Relaxed structures: Sn3SiGe4

The amount of P in Sn3SiGe4 was varied, by putting it in place of one Ge atom in cells of 32, 16 and 8 atoms. In each cell the atoms and the lattice relaxed.

P substituting for Ge in Sn3SiGe4 (P-43m), 6.25% P, relaxed in PBE (VASP):
{"group": "R3m", "cell": {"a": 17.098, "c": 10.525}, "sites": [["Ge", "9b", 0.0004, 0.5002, 0.7365], ["Ge", "9b", 0.0788, 0.1576, 0.4236], ["Ge", "9b", 0.1741, 0.0871, 0.0878], ["Ge", "18c", 0.0101, 0.2543, 0.7525], ["P", "3a", 0, 0, 0.7351], ["Si", "3a", 0, 0, 0.5063], ["Si", "9b", 0.1669, 0.3339, 0.8331], ["Sn", "9b", 0.0832, 0.1664, 0.1689], ["Sn", "9b", 0.1655, 0.0827, 0.8324], ["Sn", "18c", 0.0006, 0.2508, 0.4995]]}

P substituting for Ge in Sn3SiGe4 (P-43m), 12.5% P, relaxed in PBE (VASP):
{"group": "R3m", "cell": {"a": 8.531, "c": 21.091}, "sites": [["Ge", "3a", 0, 0, 0.8821], ["Ge", "9b", 0.1754, 0.3507, 0.2055], ["Ge", "9b", 0.1766, 0.3532, 0.707], ["P", "3a", 0, 0, 0.3836], ["Si", "3a", 0, 0, 0.4987], ["Si", "3a", 0, 0, 0.9996], ["Sn", "9b", 0.0008, 0.5004, 0.9994], ["Sn", "9b", 0.0009, 0.5004, 0.5001]]}

P substituting for Ge in Sn3SiGe4 (P-43m), 25% P, relaxed in PBE (VASP):
{"group": "R3m", "cell": {"a": 8.452, "c": 10.662}, "sites": [["Ge", "9b", 0.0194, 0.5097, 0.2462], ["P", "3a", 0, 0, 0.2708], ["Si", "3a", 0, 0, 0.4968], ["Sn", "9b", 0.1684, 0.3369, 0.8312]]}
